Relaxed structures: Cs3RbS2

In Cs3RbS2 at 0.5 GPa, every S atom was replaced by Se or Te. Each began in the structure of Cs3RbS2, and the atoms and the lattice relaxed at 0.5 GPa within its symmetry.

Cs3RbS2 (P-4m2), at 0.5 GPa, relaxed in r2SCAN+D3(BJ)-ATM (our DFT code):
{"group": "P-4m2", "cell": {"a": 5.618, "c": 7.942}, "sites": [["Cs", "1a", 0, 0, 0], ["Cs", "1b", 0.5, 0.5, 0], ["Cs", "1c", 0.5, 0.5, 0.5], ["Rb", "1d", 0, 0, 0.5], ["S", "2g", 0, 0.5, 0.2565]]}

Cs3RbS2 (P-4m2), at 0.5 GPa, relaxed in mBEEF (VASP):
{"group": "P-4m2", "cell": {"a": 5.702, "c": 8.064}, "sites": [["Cs", "1a", 0, 0, 0], ["Cs", "1b", 0.5, 0.5, 0], ["Cs", "1c", 0.5, 0.5, 0.5], ["Rb", "1d", 0, 0, 0.5], ["S", "2g", 0, 0.5, 0.2566]]}

Cs3RbSe2 (P-4m2), at 0.5 GPa, relaxed in r2SCAN (our DFT code):
{"group": "P-4m2", "cell": {"a": 5.842, "c": 8.259}, "sites": [["Cs", "1a", 0, 0, 0], ["Cs", "1b", 0.5, 0.5, 0], ["Cs", "1c", 0.5, 0.5, 0.5], ["Rb", "1d", 0, 0, 0.5], ["Se", "2g", 0, 0.5, 0.2564]]}

Cs3RbSe2 (P-4m2), at 0.5 GPa, relaxed in PBEsol (VASP):
{"group": "P-4m2", "cell": {"a": 5.753, "c": 8.132}, "sites": [["Cs", "1a", 0, 0, 0], ["Cs", "1b", 0.5, 0.5, 0], ["Cs", "1c", 0.5, 0.5, 0.5], ["Rb", "1d", 0, 0, 0.5], ["Se", "2g", 0, 0.5, 0.2558]]}

Cs3RbSe2 (P-4m2), at 0.5 GPa, relaxed in LDA (our DFT code):
{"group": "P-4m2", "cell": {"a": 5.641, "c": 7.973}, "sites": [["Cs", "1a", 0, 0, 0], ["Cs", "1b", 0.5, 0.5, 0], ["Cs", "1c", 0.5, 0.5, 0.5], ["Rb", "1d", 0, 0, 0.5], ["Se", "2g", 0, 0.5, 0.2561]]}

Cs3RbSe2 (P-4m2), at 0.5 GPa, relaxed in r2SCAN+D3(BJ)-ATM (our DFT code):
{"group": "P-4m2", "cell": {"a": 5.806, "c": 8.207}, "sites": [["Cs", "1a", 0, 0, 0], ["Cs", "1b", 0.5, 0.5, 0], ["Cs", "1c", 0.5, 0.5, 0.5], ["Rb", "1d", 0, 0, 0.5], ["Se", "2g", 0, 0.5, 0.2566]]}

Cs3RbTe2 (P-4m2), at 0.5 GPa, relaxed in r2SCAN (our DFT code):
{"group": "P-4m2", "cell": {"a": 6.188, "c": 8.747}, "sites": [["Cs", "1a", 0, 0, 0], ["Cs", "1b", 0.5, 0.5, 0], ["Cs", "1c", 0.5, 0.5, 0.5], ["Rb", "1d", 0, 0, 0.5], ["Te", "2g", 0, 0.5, 0.2565]]}

Cs3RbTe2 (P-4m2), at 0.5 GPa, relaxed in PBEsol (VASP):
{"group": "P-4m2", "cell": {"a": 6.085, "c": 8.6}, "sites": [["Cs", "1a", 0, 0, 0], ["Cs", "1b", 0.5, 0.5, 0], ["Cs", "1c", 0.5, 0.5, 0.5], ["Rb", "1d", 0, 0, 0.5], ["Te", "2g", 0, 0.5, 0.2558]]}

Cs3RbTe2 (P-4m2), at 0.5 GPa, relaxed in LDA (our DFT code):
{"group": "P-4m2", "cell": {"a": 5.972, "c": 8.44}, "sites": [["Cs", "1a", 0, 0, 0], ["Cs", "1b", 0.5, 0.5, 0], ["Cs", "1c", 0.5, 0.5, 0.5], ["Rb", "1d", 0, 0, 0.5], ["Te", "2g", 0, 0.5, 0.2562]]}

Cs3RbTe2 (P-4m2), at 0.5 GPa, relaxed in r2SCAN+D3(BJ)-ATM (our DFT code):
{"group": "P-4m2", "cell": {"a": 6.148, "c": 8.69}, "sites": [["Cs", "1a", 0, 0, 0], ["Cs", "1b", 0.5, 0.5, 0], ["Cs", "1c", 0.5, 0.5, 0.5], ["Rb", "1d", 0, 0, 0.5], ["Te", "2g", 0, 0.5, 0.2567]]}

Cs3RbTe2 (P-4m2), at 0.5 GPa, relaxed in mBEEF (VASP):
{"group": "P-4m2", "cell": {"a": 6.226, "c": 8.805}, "sites": [["Cs", "1a", 0, 0, 0], ["Cs", "1b", 0.5, 0.5, 0], ["Cs", "1c", 0.5, 0.5, 0.5], ["Rb", "1d", 0, 0, 0.5], ["Te", "2g", 0, 0.5, 0.2567]]}
